Relaxed structures: FePt2Co

In FePt2Co, one Fe atom in 8 was replaced by Mn, Cu or Ga. All runs used one cell of 32 atoms, in which the atoms and the lattice relaxed.

Mn substituting for Fe in FePt2Co (P4/mmm), 1 in 8, spin-polarized, relaxed in PBEsol:
{"group": "I4/mmm", "cell": {"a": 7.559, "c": 14.804}, "sites": [["Co", "8f", 0.25, 0.25, 0.25], ["Co", "8h", 0.2472, 0.2472, 0.5], ["Fe", "2b", 0, 0, 0.5], ["Fe", "4c", 0, 0.5, 0], ["Fe", "4d", 0, 0.5, 0.25], ["Fe", "4e", 0, 0, 0.2495], ["Mn", "2a", 0, 0, 0], ["Pt", "16n", 0, 0.2499, 0.3745], ["Pt", "16n", 0, 0.2508, 0.1252]]}

Cu substituting for Fe in FePt2Co (P4/mmm), 1 in 8, spin-polarized, relaxed in PBEsol:
{"group": "I4/mmm", "cell": {"a": 7.569, "c": 14.728}, "sites": [["Co", "8f", 0.25, 0.25, 0.25], ["Co", "8h", 0.248, 0.248, 0.5], ["Cu", "2a", 0, 0, 0], ["Fe", "2b", 0, 0, 0.5], ["Fe", "4c", 0, 0.5, 0], ["Fe", "4d", 0, 0.5, 0.25], ["Fe", "4e", 0, 0, 0.2493], ["Pt", "16n", 0, 0.2494, 0.3749], ["Pt", "16n", 0, 0.2509, 0.1254]]}

Ga substituting for Fe in FePt2Co (P4/mmm), 1 in 8, spin-polarized, relaxed in PBEsol:
{"group": "I4/mmm", "cell": {"a": 7.573, "c": 14.777}, "sites": [["Co", "8f", 0.25, 0.25, 0.25], ["Co", "8h", 0.2436, 0.2436, 0.5], ["Fe", "2b", 0, 0, 0.5], ["Fe", "4c", 0, 0.5, 0], ["Fe", "4d", 0, 0.5, 0.25], ["Fe", "4e", 0, 0, 0.2493], ["Ga", "2a", 0, 0, 0], ["Pt", "16n", 0, 0.2495, 0.374], ["Pt", "16n", 0, 0.2517, 0.1251]]}
